Crystal record: NaBe4As3 (P4/mmm)

This crystal was built from KBe4As3 (P4/mmm) by replacing K by Na.

r2SCAN: meta-GGA DFT (VASP), gave the structure
G0W0@HSE06: many-body GW (VASP), at the r2SCAN geometry
PBEsol: plane-wave DFT (VASP), relaxed for itself

Computing times, on virtual CPUs of a shared AMD EPYC server
Method | k-points | One run
r2SCAN (VASP) | 7×7×3 | not given
PBEsol (VASP) | 7×7×3 | not given
SCAN (GPAW) | 7×7×3 | 2.4 min on 2 CPUs
HSE06 (VASP) | 4×4×2 | not given
PBEsol0 (VASP) | 4×4×2 | not given
G0W0@HSE06 (VASP) | 4×4×2 | not given
evGW@r2SCAN (VASP) | 4×4×2 | not given
One run is the wall time to compute the 8-atom cell from scratch, at fixed geometry with those k-points, plus any analysis of its bands, orbitals and charges, which differs between methods.

The G0W0@HSE06 gap is rough, as its basis and k-mesh aren't fully converged.

The crystal is tetragonal (P4/mmm). Its primitive cell in fractional coordinates:
a, b, c = 3.726, 3.726, 9.434 Å; α, β, γ = 90°, 90°, 90°
Be 0 0.5 0.3431
Be 0 0.5 0.6569
Be 0.5 0 0.3431
Be 0.5 0 0.6569
Na 0 0 0
As 0 0 0.5
As 0.5 0.5 0.21
As 0.5 0.5 0.79

Be has 4 As at 2.25 to 2.38 Å.

Property | Method and value
Band gap (eV) | r2SCAN gives 0.56, G0W0@HSE06 gives 0.98, PBEsol gives 0.08
Formation energy (eV/atom) | r2SCAN gives −0.297, PBEsol gives −0.193
Volume per atom (Å³) | r2SCAN gives 16.37, PBEsol gives 16.08
Harmonic-mean electron mass (m_e) | r2SCAN gives 0.413
Harmonic-mean hole mass (m_e) | r2SCAN gives 0.30
Highest TO phonon at Γ (cm⁻¹) | PBEsol gives 559

In r2SCAN the gap is indirect; the valence edge is mainly As p; the conduction edge is mainly Be p and As s. evGW@r2SCAN tends to overestimate gaps. The self-consistent evGW@r2SCAN in the program VASP gives a band gap of 0.98 eV. The hybrid PBEsol0 in the program VASP disagrees on the band gap, giving 1.41 eV.

At 0 K, PBEsol finds almost no stiffness against one strain.